Relaxed structures: InGaO3

A uniaxial stress strained InGaO3 along [010]. Positive strain is tensile. The atoms and the rest of the lattice relaxed, so that the only stress is the imposed one.

InGaO3 (Cm), relaxed in PBEsol:
{"group": "Cm", "cell": {"a": 12.199, "b": 3.177, "c": 6.423, "beta": 106.09}, "sites": [["Ga", "2a", 0.1509, 0.5, 0.3152], ["Ga", "2a", 0.3975, 0.5, 0.1907], ["In", "2a", 0.1302, 0, 0.8253], ["In", "2a", 0.3488, 0, 0.6645], ["O", "2a", 0.0198, 0.5, 0.7708], ["O", "2a", 0.1666, 0, 0.5307], ["O", "2a", 0.167, 0, 0.1509], ["O", "2a", 0.3079, 0.5, 0.895], ["O", "2a", 0.3292, 0.5, 0.4228], ["O", "2a", 0.4821, 0, 0.2341]]}

InGaO3 (Cm), -2% uniaxial strain along [010], relaxed in PBEsol:
{"group": "Cm", "cell": {"a": 12.278, "b": 3.113, "c": 6.447, "beta": 105.99}, "sites": [["Ga", "2a", 0.1507, 0.5, 0.316], ["Ga", "2a", 0.3962, 0.5, 0.1907], ["In", "2a", 0.1313, 0, 0.8256], ["In", "2a", 0.3491, 0, 0.6652], ["O", "2a", 0.0189, 0.5, 0.7709], ["O", "2a", 0.167, 0, 0.5309], ["O", "2a", 0.1683, 0, 0.1503], ["O", "2a", 0.3066, 0.5, 0.8955], ["O", "2a", 0.3294, 0.5, 0.4225], ["O", "2a", 0.4826, 0, 0.2324]]}

InGaO3 (Cm), -1% uniaxial strain along [010], relaxed in PBEsol:
{"group": "Cm", "cell": {"a": 12.239, "b": 3.145, "c": 6.435, "beta": 106.04}, "sites": [["Ga", "2a", 0.1508, 0.5, 0.3156], ["Ga", "2a", 0.3969, 0.5, 0.1907], ["In", "2a", 0.1307, 0, 0.8255], ["In", "2a", 0.349, 0, 0.6649], ["O", "2a", 0.0193, 0.5, 0.7708], ["O", "2a", 0.1668, 0, 0.5308], ["O", "2a", 0.1677, 0, 0.1506], ["O", "2a", 0.3072, 0.5, 0.8952], ["O", "2a", 0.3293, 0.5, 0.4227], ["O", "2a", 0.4823, 0, 0.2332]]}

InGaO3 (Cm), +1% uniaxial strain along [010], relaxed in PBEsol:
{"group": "Cm", "cell": {"a": 12.159, "b": 3.208, "c": 6.412, "beta": 106.15}, "sites": [["Ga", "2a", 0.1509, 0.5, 0.3148], ["Ga", "2a", 0.3981, 0.5, 0.1908], ["In", "2a", 0.1296, 0, 0.8251], ["In", "2a", 0.3487, 0, 0.6642], ["O", "2a", 0.0203, 0.5, 0.7707], ["O", "2a", 0.1663, 0, 0.1512], ["O", "2a", 0.1664, 0, 0.5307], ["O", "2a", 0.3087, 0.5, 0.8947], ["O", "2a", 0.329, 0.5, 0.4229], ["O", "2a", 0.4819, 0, 0.2349]]}

InGaO3 (Cm), +2% uniaxial strain along [010], relaxed in PBEsol:
{"group": "Cm", "cell": {"a": 12.12, "b": 3.24, "c": 6.401, "beta": 106.2}, "sites": [["Ga", "2a", 0.1509, 0.5, 0.3144], ["Ga", "2a", 0.3988, 0.5, 0.1909], ["In", "2a", 0.129, 0, 0.8249], ["In", "2a", 0.3486, 0, 0.664], ["O", "2a", 0.0208, 0.5, 0.7706], ["O", "2a", 0.1656, 0, 0.1514], ["O", "2a", 0.1662, 0, 0.5307], ["O", "2a", 0.3096, 0.5, 0.8945], ["O", "2a", 0.3289, 0.5, 0.4229], ["O", "2a", 0.4817, 0, 0.2358]]}

InGaO3 (Cm), +2% uniaxial strain along [010], other dimensions held, relaxed in PBEsol:
{"group": "Cm", "cell": {"a": 12.2, "b": 3.24, "c": 6.423, "beta": 106.09}, "sites": [["Ga", "2a", 0.1511, 0.5, 0.3147], ["Ga", "2a", 0.3994, 0.5, 0.1915], ["In", "2a", 0.1281, 0, 0.8244], ["In", "2a", 0.3486, 0, 0.6644], ["O", "2a", 0.0203, 0.5, 0.7679], ["O", "2a", 0.164, 0, 0.1505], ["O", "2a", 0.1672, 0, 0.5321], ["O", "2a", 0.3109, 0.5, 0.8955], ["O", "2a", 0.3283, 0.5, 0.4218], ["O", "2a", 0.4822, 0, 0.2372]]}
